Crystal record: InYAl4N6 (P3m1)

InYAl4N6 was derived from InGaAl4N6 (P3m1; itself made from AlN by substitution) by replacing Ga by Y.

VASP relaxed the cell in PBEsol, with PBE PAW potentials (N, Al, Y_sv, In_d), a 520 eV cutoff, Gaussian smearing of 0.02 eV. That geometry also served for the hybrid HSE06@PBE (GPAW) and LAK (VASP). A copy was also relaxed with the machine-learned potential PET-MAD-S 1.6.

Computing times, on virtual CPUs of a shared server
Method | k-points | One run
PBEsol (VASP) | 10×10×2 | not given
LAK (VASP) | 10×10×2 | not given
HSE06@PBE (GPAW) | 6×6×1 | 2.4 min on 4 CPUs
PET-MAD-S 1.6 | n/a | 1 s on 1 CPU
One run is the wall time to compute the 12-atom cell from scratch, at fixed geometry with those k-points, plus any analysis of its bands, orbitals and charges, which differs between methods.

The crystal is trigonal, P3m1 (No. 156), with a = 3.272 Å, c = 16.030 Å. Its sites are N 1b (1/3, 2/3, 0.2972), 1a (0, 0, 0.1438), 1b (1/3, 2/3, 0.6384), 1a (0, 0, 0.4475), 1b (1/3, 2/3, 0.9394), 1a (0, 0, 0.7896); Al 1b (1/3, 2/3, 0.1793), 1a (0, 0, 0.3301), 1a (0, 0, 0.6714), 1b (1/3, 2/3, 0.8227); Y 1a (0, 0, 0.9991); In 1b (1/3, 2/3, 0.5013). Y has 4 N at 2.12 to 2.32 Å; Al has 4 N at 1.87 to 1.97 Å; In has 4 N at 2.08 to 2.20 Å.

Property | Method and value
Band gap (eV) | PBEsol gives 1.52, HSE06@PBE gives 2.69, LAK gives 2.29
Formation energy (eV/atom) | PBEsol gives −1.128, PET-MAD-S 1.6 gives −1.241
Volume per atom (Å³) | PBEsol gives 12.39, PET-MAD-S 1.6 gives 12.44
Harmonic-mean electron mass (m_e) | PBEsol gives 0.264, LAK gives 0.321
Harmonic-mean hole mass (m_e) | PBEsol gives 0.78, LAK gives 0.86

In PBEsol the gap is direct; the valence edge is mainly N p.

At 0 K, PET-MAD-S 1.6 finds it unstable against strain.